Relaxed structures: BiNiO3

Biaxial strain was applied to BiNiO3 in the (11-20) plane. Positive strain is tensile. Indices refer to the conventional cell of the ordered crystal (R3c). The atoms and the rest of the lattice relaxed, so that the only stress is the imposed one.

BiNiO3 (R3c), +1.5% biaxial strain in the (11-20) plane, spin-polarized, relaxed in PBE (VASP):
{"group": "Cc", "cell": {"a": 9.639, "b": 5.437, "c": 5.572, "beta": 125.01}, "sites": [["Bi", "4a", 0.4673, 0.2517, 0.2841], ["Ni", "4a", 0.2426, 0.2501, 0.5058], ["O", "4a", 0.2252, 0.0481, 0.1862], ["O", "4a", 0.2913, 0.4752, 0.8241], ["O", "4a", 0.4953, 0.1839, 0.7282]]}

BiNiO3 (R3c), +3% biaxial strain in the (11-20) plane, spin-polarized, relaxed in PBE (VASP):
{"group": "Cc", "cell": {"a": 9.781, "b": 5.367, "c": 5.654, "beta": 125.01}, "sites": [["Bi", "4a", 0.4655, 0.2535, 0.2872], ["Ni", "4a", 0.2425, 0.2501, 0.5042], ["O", "4a", 0.2269, 0.0493, 0.1855], ["O", "4a", 0.2911, 0.4722, 0.8249], ["O", "4a", 0.4957, 0.1858, 0.7266]]}

BiNiO3 (R3c), +4.5% biaxial strain in the (11-20) plane, spin-polarized, relaxed in PBE (VASP):
{"group": "Cc", "cell": {"a": 9.924, "b": 5.297, "c": 5.737, "beta": 125.01}, "sites": [["Bi", "4a", 0.4637, 0.2551, 0.2899], ["Ni", "4a", 0.2422, 0.2502, 0.5026], ["O", "4a", 0.2283, 0.0507, 0.1841], ["O", "4a", 0.2912, 0.4692, 0.8264], ["O", "4a", 0.4962, 0.1877, 0.7254]]}

BiNiO3 (R3c), +4.5% biaxial strain in the (11-20) plane, other dimensions held, spin-polarized, relaxed in PBE (VASP):
{"group": "Cc", "cell": {"a": 9.924, "b": 5.51, "c": 5.737, "beta": 125.01}, "sites": [["Bi", "4a", 0.4608, 0.2516, 0.2903], ["Ni", "4a", 0.243, 0.2501, 0.5046], ["O", "4a", 0.2278, 0.0489, 0.184], ["O", "4a", 0.2937, 0.4753, 0.8252], ["O", "4a", 0.4963, 0.1829, 0.7242]]}
